Relaxed structures: Nb2WMo4

Films of Nb2WMo4 with (100) faces were cut to different thicknesses. Each has the bulk's composition, and bare surfaces. Indices refer to the conventional cell of the ordered crystal (Fmm2). The in-plane lattice was held at the bulk's, and all atoms relaxed.

The (100) surface of Nb2WMo4 (Fmm2), 4.7 Å film, relaxed in r2SCAN:
21
Lattice="4.5208 0 0 -2.2604 15.8011 0 0 0 16.1659" pbc="T T F"
Mo 2.26 4.103 6.528
Nb 0 11.644 6.53
W 0 2.548 6.591
Mo 2.26 13.429 6.585
Nb 0 15.776 6.557
Mo 0 7.051 6.841
Mo 2.26 8.656 6.847
Nb 0 0.031 8.083
W 2.26 2.162 8.083
Mo 0 4.466 8.083
Mo 2.26 6.372 8.083
Mo 0 9.322 8.083
Nb 2.26 11.387 8.083
Mo 0 13.661 8.083
Mo 0 7.051 9.325
Mo 2.26 8.656 9.319
W 0 2.548 9.575
Mo 2.26 4.103 9.637
Nb 0 11.644 9.636
Mo 2.26 13.429 9.581
Nb 0 15.776 9.609

The (100) surface of Nb2WMo4 (Fmm2), 4.7 Å film, relaxed in PBEsol:
21
Lattice="4.4914 0 0 -2.2457 15.6804 0 0 0 16.1659" pbc="T T F"
Nb 0 11.535 6.546
W 0 2.526 6.604
Mo 2.246 4.087 6.553
Mo 2.246 13.357 6.594
Nb 0 15.627 6.563
Mo 0 7.003 6.826
Mo 2.246 8.592 6.835
Nb 0 0.021 8.083
W 2.246 2.13 8.083
Mo 0 4.46 8.083
Mo 2.246 6.337 8.083
Mo 0 9.247 8.083
Nb 2.246 11.289 8.083
Mo 0 13.548 8.083
Mo 0 7.003 9.34
Mo 2.246 8.592 9.331
W 0 2.526 9.562
Mo 2.246 4.087 9.613
Nb 0 11.535 9.62
Mo 2.246 13.357 9.572
Nb 0 15.627 9.603

The (100) surface of Nb2WMo4 (Fmm2), 6.3 Å film, relaxed in r2SCAN:
28
Lattice="4.5208 0 0 -2.2604 15.8011 0 0 0 17.7488" pbc="T T F"
Nb 2.26 0.193 6.449
Nb 0 11.553 6.477
Mo 0 7.033 6.642
Mo 2.26 8.681 6.631
Mo 2.26 13.286 6.621
W 0 2.17 6.708
Mo 2.26 4.558 6.675
W 2.26 2.341 8.036
Mo 0 4.499 7.974
Nb 0 0.014 8.059
Mo 2.26 6.687 8.077
Mo 0 8.977 8.083
Nb 2.26 11.262 8.057
Mo 0 13.552 8.062
Nb 2.26 0.014 9.69
W 0 2.341 9.712
Mo 0 6.687 9.672
Mo 2.26 8.977 9.666
Nb 0 11.262 9.691
Mo 2.26 13.552 9.687
Mo 2.26 4.499 9.775
W 2.26 2.17 11.041
Mo 0 4.558 11.074
Mo 2.26 7.033 11.107
Mo 0 8.681 11.118
Mo 0 13.286 11.128
Nb 0 0.193 11.3
Nb 2.26 11.553 11.272

The (100) surface of Nb2WMo4 (Fmm2), 6.3 Å film, relaxed in PBEsol:
28
Lattice="4.4914 0 0 -2.2457 15.6804 0 0 0 17.7488" pbc="T T F"
Nb 2.246 0.169 6.459
Nb 0 11.472 6.492
Mo 2.246 13.208 6.634
W 0 2.156 6.709
Mo 2.246 4.52 6.684
Mo 0 6.958 6.661
Mo 2.246 8.633 6.651
W 2.246 2.315 8.045
Mo 0 4.468 7.986
Nb 0 0.005 8.067
Mo 2.246 6.637 8.085
Mo 0 8.918 8.088
Nb 2.246 11.169 8.066
Mo 0 13.455 8.072
Nb 2.246 0.005 9.682
W 0 2.315 9.704
Mo 0 6.637 9.663
Mo 2.246 8.918 9.661
Nb 0 11.169 9.683
Mo 2.246 13.455 9.677
Mo 2.246 4.468 9.763
W 2.246 2.156 11.04
Mo 0 4.52 11.065
Mo 2.246 6.958 11.087
Mo 0 8.633 11.097
Mo 0 13.208 11.115
Nb 0 0.169 11.29
Nb 2.246 11.472 11.257

The (100) surface of Nb2WMo4 (Fmm2), 7.9 Å film, relaxed in r2SCAN:
35
Lattice="4.5208 0 0 -2.2604 15.8011 0 0 0 19.3318" pbc="T T F"
Nb 2.26 0.092 6.507
Nb 0 11.428 6.503
W 0 2.609 6.637
Mo 2.26 4.25 6.601
Mo 0 7.018 6.645
Mo 2.26 8.641 6.62
Mo 2.26 13.342 6.683
Nb 0 0.041 7.998
Nb 2.26 11.241 8.023
Mo 0 13.563 8.032
W 2.26 2.283 8.092
Mo 0 4.579 8.094
Mo 2.26 6.734 8.098
Mo 0 8.993 8.078
W 0 2.316 9.666
Mo 2.26 4.496 9.666
Mo 0 6.798 9.666
Mo 2.26 8.956 9.666
Nb 0 11.309 9.666
Mo 2.26 13.529 9.666
Nb 0 15.783 9.666
W 2.26 2.283 11.24
Mo 0 4.579 11.238
Mo 2.26 6.734 11.234
Nb 0 0.041 11.333
Mo 0 8.993 11.254
Nb 2.26 11.241 11.309
Mo 0 13.563 11.3
Mo 2.26 13.342 12.649
W 0 2.609 12.695
Mo 2.26 4.25 12.731
Mo 0 7.018 12.686
Mo 2.26 8.641 12.712
Nb 2.26 0.092 12.825
Nb 0 11.428 12.828

The (100) surface of Nb2WMo4 (Fmm2), 7.9 Å film, relaxed in PBEsol:
35
Lattice="4.4914 0 0 -2.2457 15.6804 0 0 0 19.3318" pbc="T T F"
Nb 2.246 0.081 6.526
Nb 0 11.258 6.537
W 0 2.58 6.65
Mo 2.246 4.238 6.626
Mo 2.246 8.595 6.641
Mo 0 6.954 6.661
Mo 2.246 13.311 6.724
Nb 0 0.03 8.007
Nb 2.246 11.159 8.029
Mo 0 13.451 8.033
W 2.246 2.258 8.1
Mo 0 4.554 8.103
Mo 2.246 6.679 8.107
Mo 0 8.937 8.088
W 0 2.29 9.666
Mo 2.246 4.461 9.666
Mo 0 6.752 9.666
Mo 2.246 8.904 9.666
Nb 0 11.222 9.666
Mo 2.246 13.43 9.666
Nb 0 15.654 9.666
W 2.246 2.258 11.232
Mo 0 4.554 11.228
Mo 2.246 6.679 11.225
Mo 0 8.937 11.244
Nb 0 0.03 11.325
Nb 2.246 11.159 11.303
Mo 0 13.451 11.299
Mo 2.246 13.311 12.608
W 0 2.58 12.682
Mo 2.246 4.238 12.706
Mo 0 6.954 12.671
Mo 2.246 8.595 12.691
Nb 2.246 0.081 12.806
Nb 0 11.258 12.795
